Orthorhombic Al6AsP2Sb3 from first principles

This crystal was derived from Al2AsSb (Pmm2; itself made from AlAs by substitution) by replacing 66.7% of the As by P in an ordered pattern.

We optimised the atoms and lattice with plane-wave PBEsol in VASP, keeping the symmetry. We then ran the hybrid HSE06 (VASP) on the result. For comparison we relaxed it with the machine-learned potential PET-OMat-S.

Computing times, on virtual CPUs of a shared server
Method | k-points | One run
PBEsol (VASP) | 6×2×4 | 66 s on 1 CPU
HSE06 (VASP) | 3×1×2 | 84 s on 1 CPU
PET-OMat-S | n/a | under 1 s on 1 CPU
One run is the wall time to compute the 12-atom cell from scratch, at fixed geometry with those k-points, plus any analysis of its bands, orbitals and charges, which differs between methods.

The formation energy's elemental references include orthorhombic P.

data_Al6AsP2Sb3
_symmetry_space_group_name_H-M 'Pmm2'
_symmetry_Int_Tables_number 25
_cell_length_a 4.136
_cell_length_b 12.493
_cell_length_c 5.802
_cell_angle_alpha 90
_cell_angle_beta 90
_cell_angle_gamma 90
loop_
_atom_site_label
_atom_site_fract_x
_atom_site_fract_y
_atom_site_fract_z
Al1 0 0 0.9779
Al2 0 0.3494 0.0276
Al3 0.5 0.5 0.5088
Al4 0.5 0.1885 0.4747
As1 0 0.5 0.7526
P1 0.5 0.3491 0.2509
Sb1 0 0.1819 0.7506
Sb2 0.5 0 0.2531

Property | PBEsol | HSE06 | PET-OMat-S
Band gap (eV) | 0.24 | 1.01 | n/a
Formation energy (eV/atom) | −0.270 | n/a | −0.316
Volume per atom (Å³) | 24.98 | n/a | 25.63
Bulk modulus (GPa) | 65 | n/a | 60

The PBEsol gap is so narrow that the bands may be crossed or inverted.

At 0 K, PBEsol finds no imaginary vibration at the zone centre.